Relaxed structures: NbFeCo4

One point defect at a time was put into NbFeCo4: Nb vacancy; Fe-on-Nb antisite. The perfect cell has 24 atoms. Its lattice was held, and the atoms relaxed.

NbFeCo4 (F-43m), spin-polarized, relaxed in r2SCAN (VASP):
{"group": "F-43m", "cell": {"a": 6.626}, "sites": [["Co", "16e", 0.1243, 0.1243, 0.6243], ["Fe", "4c", 0.25, 0.25, 0.25], ["Nb", "4a", 0, 0, 0]]}

NbFeCo4 (F-43m), spin-polarized, relaxed in N12 (VASP):
{"group": "F-43m", "cell": {"a": 6.533}, "sites": [["Co", "16e", 0.1243, 0.1243, 0.6243], ["Fe", "4c", 0.25, 0.25, 0.25], ["Nb", "4a", 0, 0, 0]]}

A neutral Nb vacancy in NbFeCo4 (F-43m), 24-atom cell, spin-polarized, relaxed in r2SCAN (VASP):
{"group": "P-43m", "cell": {"a": 6.626}, "sites": [["Co", "4e", 0.3755, 0.3755, 0.6245], ["Co", "12i", 0.1222, 0.1222, 0.6297], ["Fe", "4e", 0.2421, 0.2421, 0.2421], ["Nb", "3c", 0, 0.5, 0.5]]}

A neutral Nb vacancy in NbFeCo4 (F-43m), 24-atom cell, spin-polarized, relaxed in PBEsol (VASP):
{"group": "P-43m", "cell": {"a": 6.522}, "sites": [["Co", "4e", 0.3758, 0.3758, 0.6242], ["Co", "12i", 0.1232, 0.1232, 0.6285], ["Fe", "4e", 0.2452, 0.2452, 0.2452], ["Nb", "3c", 0, 0.5, 0.5]]}

A neutral Nb vacancy in NbFeCo4 (F-43m), 24-atom cell, spin-polarized, relaxed in N12 (VASP):
{"group": "P-43m", "cell": {"a": 6.533}, "sites": [["Co", "4e", 0.3757, 0.3757, 0.6243], ["Co", "12i", 0.123, 0.123, 0.6289], ["Fe", "4e", 0.2471, 0.2471, 0.2471], ["Nb", "3c", 0, 0.5, 0.5]]}

A neutral Fe-on-Nb antisite in NbFeCo4 (F-43m), 24-atom cell, spin-polarized, relaxed in r2SCAN (VASP):
{"group": "P-43m", "cell": {"a": 6.626}, "sites": [["Co", "4e", 0.3753, 0.3753, 0.6247], ["Co", "12i", 0.1226, 0.1226, 0.6289], ["Fe", "1a", 0, 0, 0], ["Fe", "4e", 0.2469, 0.2469, 0.2469], ["Nb", "3c", 0, 0.5, 0.5]]}

A neutral Fe-on-Nb antisite in NbFeCo4 (F-43m), 24-atom cell, spin-polarized, relaxed in PBEsol (VASP):
{"group": "P-43m", "cell": {"a": 6.522}, "sites": [["Co", "4e", 0.3755, 0.3755, 0.6245], ["Co", "12i", 0.1229, 0.1229, 0.6278], ["Fe", "1a", 0, 0, 0], ["Fe", "4e", 0.2465, 0.2465, 0.2465], ["Nb", "3c", 0, 0.5, 0.5]]}

A neutral Fe-on-Nb antisite in NbFeCo4 (F-43m), 24-atom cell, spin-polarized, relaxed in N12 (VASP):
{"group": "P-43m", "cell": {"a": 6.533}, "sites": [["Co", "4e", 0.3755, 0.3755, 0.6245], ["Co", "12i", 0.1229, 0.1229, 0.6278], ["Fe", "1a", 0, 0, 0], ["Fe", "4e", 0.2463, 0.2463, 0.2463], ["Nb", "3c", 0, 0.5, 0.5]]}
